Crystal record: Sc6YInAl4N12 (Cm)

This crystal was derived from Sc3GaAl2N6 (P3m1; itself made from AlN by substitution) by replacing 50% of the Ga by In in an ordered pattern, then replacing Ga by Y.

We optimised the atoms and lattice with plane-wave r2SCAN in VASP, keeping the symmetry. We then ran G0W0@r2SCAN (VASP) on the result.

Computing times, on virtual CPUs of a shared Intel Xeon server
Method | k-points | One run
r2SCAN (VASP) | 6×4×6 | 4.4 min on 16 CPUs
r2SCAN+rVV10 (VASP) | 6×4×6 | 9.7 min on 12 CPUs
TASK (VASP) | 6×4×6 | 23 min on 12 CPUs
DD-RSH-CAM (VASP) | 3×2×3 | 21 min on 16 CPUs
HSE06 (VASP) | 3×2×3 | 18 min on 16 CPUs
G0W0@r2SCAN (VASP) | 3×2×3 | 36 min on 16 CPUs
One run is the wall time to compute the 24-atom cell from scratch, at fixed geometry with those k-points, plus any analysis of its bands, orbitals and charges, which differs between methods. One run of DD-RSH-CAM (VASP) leaves out the run for its permittivity.

The G0W0@r2SCAN gap is rough, as its basis and k-mesh aren't fully converged.

Monoclinic, Cm (No. 8), with a = 32.739 Å, b = 3.407 Å, c = 5.882 Å, β = 100.3°
N 2a (0.1452, 0, 0.147), 2a (0.6479, 0, 0.651), 2a (0.5514, 0, 0.208), 2a (0.0504, 0, 0.724), 2a (0.3187, 0, 0.320), 2a (0.8183, 0, 0.817), 2a (0.7322, 0, 0.398), 2a (0.2332, 0, 0.902), 2a (0.4792, 0, 0.476), 2a (0.9778, 0, 0.978), 2a (0.9055, 0, 0.571), 2a (0.4046, 0, 0.071)
Al 2a (0.4208, 0, 0.419), 2a (0.9199, 0, 0.920), 2a (0.9926, 0, 0.662), 2a (0.4931, 0, 0.154)
Sc 2a (0.6664, 0, 0.334), 2a (0.1675, 0, 0.837), 2a (0.2532, 0, 0.255), 2a (0.7525, 0, 0.753), 2a (0.8392, 0, 0.505), 2a (0.3384, 0, 0.005)
In 2a (0.0765, 0, 0.075)
Y 2a (0.5758, 0, 0.577)

At 0 K, the machine-learned potential PET-OMAD-S+D3(BJ) finds no imaginary vibration in a supercell of 48 atoms.

Method | Band gap (eV) | Formation energy (eV/atom) | Volume per atom (Å³)
r2SCAN | 2.75 | −1.574 | 13.45
G0W0@r2SCAN | 3.34 | n/a | n/a

In r2SCAN the gap is indirect; the valence edge is mainly N p. The hybrid DD-RSH-CAM in the program VASP disagrees on the band gap, giving 4.21 eV.